Relaxed structures: SnGeSi2O8

Biaxial strain was applied to SnGeSi2O8 in the (001) plane. Positive strain is tensile. Indices refer to the conventional cell of the ordered crystal (Pm). The atoms and the rest of the lattice relaxed, so that the only stress is the imposed one.

SnGeSi2O8 (Pm), -1.5% biaxial strain in the (001) plane, relaxed in PBEsol:
{"group": "Pm", "cell": {"a": 4.296, "b": 2.824, "c": 9.033, "beta": 90.03}, "sites": [["Ge", "1a", 0.9991, 0, 0.0192], ["O", "1a", 0.2712, 0, 0.8504], ["O", "1a", 0.2998, 0, 0.3428], ["O", "1a", 0.688, 0, 0.1703], ["O", "1a", 0.7377, 0, 0.6345], ["O", "1b", 0.1905, 0.5, 0.567], ["O", "1b", 0.2135, 0.5, 0.1112], ["O", "1b", 0.7968, 0.5, 0.9267], ["O", "1b", 0.798, 0.5, 0.3962], ["Si", "1a", 0.0026, 0, 0.4822], ["Si", "1b", 0.5002, 0.5, 0.2568], ["Sn", "1b", 0.5024, 0.5, 0.7427]]}

SnGeSi2O8 (Pm), -0.75% biaxial strain in the (001) plane, relaxed in PBEsol:
{"group": "Pm", "cell": {"a": 4.329, "b": 2.845, "c": 8.963, "beta": 90.03}, "sites": [["Ge", "1a", 0.9996, 0, 0.9809], ["O", "1a", 0.2767, 0, 0.1479], ["O", "1a", 0.3019, 0, 0.6557], ["O", "1a", 0.6847, 0, 0.8314], ["O", "1a", 0.734, 0, 0.3666], ["O", "1b", 0.1858, 0.5, 0.4313], ["O", "1b", 0.2108, 0.5, 0.8874], ["O", "1b", 0.7997, 0.5, 0.6052], ["O", "1b", 0.8024, 0.5, 0.0751], ["Si", "1a", 0.0019, 0, 0.5177], ["Si", "1b", 0.4999, 0.5, 0.7433], ["Sn", "1b", 0.5024, 0.5, 0.2573]]}

SnGeSi2O8 (Pm), +0.75% biaxial strain in the (001) plane, relaxed in PBEsol:
{"group": "Pm", "cell": {"a": 4.394, "b": 2.888, "c": 8.82, "beta": 90.15}, "sites": [["Ge", "1a", 0.0007, 0, 0.9811], ["O", "1a", 0.2874, 0, 0.1445], ["O", "1a", 0.3055, 0, 0.6527], ["O", "1a", 0.6788, 0, 0.8346], ["O", "1a", 0.7263, 0, 0.369], ["O", "1b", 0.1767, 0.5, 0.4278], ["O", "1b", 0.2063, 0.5, 0.8849], ["O", "1b", 0.8026, 0.5, 0.608], ["O", "1b", 0.8134, 0.5, 0.0789], ["Si", "1a", 0.0005, 0, 0.5175], ["Si", "1b", 0.4994, 0.5, 0.7436], ["Sn", "1b", 0.5023, 0.5, 0.2574]]}

SnGeSi2O8 (Pm), +1.5% biaxial strain in the (001) plane, relaxed in PBEsol:
{"group": "Pm", "cell": {"a": 4.427, "b": 2.91, "c": 8.751, "beta": 90.2}, "sites": [["Ge", "1a", 0.0011, 0, 0.9812], ["O", "1a", 0.2917, 0, 0.1432], ["O", "1a", 0.3067, 0, 0.6515], ["O", "1a", 0.6764, 0, 0.836], ["O", "1a", 0.7235, 0, 0.3698], ["O", "1b", 0.1729, 0.5, 0.4263], ["O", "1b", 0.2048, 0.5, 0.8839], ["O", "1b", 0.8035, 0.5, 0.6091], ["O", "1b", 0.818, 0.5, 0.0805], ["Si", "1a", 0.9999, 0, 0.5173], ["Si", "1b", 0.4992, 0.5, 0.7437], ["Sn", "1b", 0.5023, 0.5, 0.2574]]}

SnGeSi2O8 (Pm), +1.5% biaxial strain in the (001) plane, other dimensions held, relaxed in PBEsol:
{"group": "Pm", "cell": {"a": 4.427, "b": 2.91, "c": 8.891, "beta": 90.09}, "sites": [["Ge", "1a", 0.0009, 0, 0.981], ["O", "1a", 0.2902, 0, 0.1448], ["O", "1a", 0.3049, 0, 0.6529], ["O", "1a", 0.6781, 0, 0.8342], ["O", "1a", 0.7252, 0, 0.3689], ["O", "1b", 0.1751, 0.5, 0.4281], ["O", "1b", 0.2062, 0.5, 0.8849], ["O", "1b", 0.8019, 0.5, 0.6078], ["O", "1b", 0.8159, 0.5, 0.0787], ["Si", "1a", 0, 0, 0.5175], ["Si", "1b", 0.4992, 0.5, 0.7435], ["Sn", "1b", 0.5024, 0.5, 0.2576]]}
